Relaxed structures: Ag3CuNi2Sn2

Shear strain was applied to Ag3CuNi2Sn2 between [100] and [010]. The strain is the decrease of the right angle between them, in hundredths of a radian. Indices refer to the conventional cell of the ordered crystal (Pm). Only the atoms relaxed in the strained cells.

Ag3CuNi2Sn2 (Pm), relaxed in r2SCAN:
{"group": "Pm", "cell": {"a": 4.552, "b": 4.456, "c": 6.213, "beta": 90.29}, "sites": [["Ag", "1a", 0.2043, 0, 0.7494], ["Ag", "1a", 0.7116, 0, 0.4886], ["Ag", "1b", 0.2917, 0.5, 0.0108], ["Cu", "1b", 0.8042, 0.5, 0.2478], ["Ni", "1a", 0.2032, 0, 0.2517], ["Ni", "1b", 0.7829, 0.5, 0.7513], ["Sn", "1a", 0.721, 0, 0.0118], ["Sn", "1b", 0.2811, 0.5, 0.4885]]}

Ag3CuNi2Sn2 (Pm), +2.25% shear strain between [100] and [010], relaxed in PBEsol:
8
Lattice="4.6407 0.0524 -0.0001 -0.05 -4.4571 0 0.0422 0.0005 -5.9598" pbc="T T T"
Ag 1.43 -2.207 -5.911
Sn 3.32 0.024 -5.903
Ni 0.85 -4.437 -4.454
Cu 3.823 -2.205 -4.488
Sn 1.375 -2.203 -3.036
Ag 3.261 0.028 -3.038
Ag 0.827 -4.432 -1.497
Ni 3.688 -2.184 -1.474

Ag3CuNi2Sn2 (Pm), +4.5% shear strain between [100] and [010], relaxed in PBEsol:
8
Lattice="4.6407 0.1048 -0.0001 -0.0999 -4.4571 0 0.0422 0.001 -5.9598" pbc="T T T"
Ag 1.399 -2.186 -5.91
Sn 3.325 0.049 -5.903
Ni 0.808 -4.416 -4.454
Cu 3.789 -2.182 -4.488
Sn 1.346 -2.178 -3.037
Ag 3.268 0.056 -3.038
Ag 0.785 -4.407 -1.496
Ni 3.655 -2.14 -1.474

Ag3CuNi2Sn2 (Pm), +6.75% shear strain between [100] and [010], relaxed in PBEsol:
8
Lattice="4.6407 0.1572 -0.0001 -0.1499 -4.4571 0 0.0422 0.0014 -5.9598" pbc="T T T"
Ag 1.362 -2.164 -5.909
Sn 3.334 0.074 -5.903
Ni 0.773 -4.393 -4.454
Cu 3.749 -2.159 -4.487
Sn 1.313 -2.154 -3.04
Ag 3.28 0.084 -3.037
Ag 0.748 -4.382 -1.496
Ni 3.616 -2.1 -1.473

Ag3CuNi2Sn2 (Pm), +6.75% shear strain between [100] and [010], relaxed in r2SCAN:
8
Lattice="4.54 0.1571 0.0047 -0.1466 -4.4526 -0.0002 0.0351 0.0014 -6.2341" pbc="T T T"
Ag 1.248 -2.15 -6.163
Sn 3.334 0.07 -6.158
Ni 0.848 -4.372 -4.666
Cu 3.556 -2.171 -4.682
Sn 1.197 -2.147 -3.192
Ag 3.286 0.073 -3.184
Ag 0.833 -4.367 -1.561
Ni 3.448 -2.111 -1.546
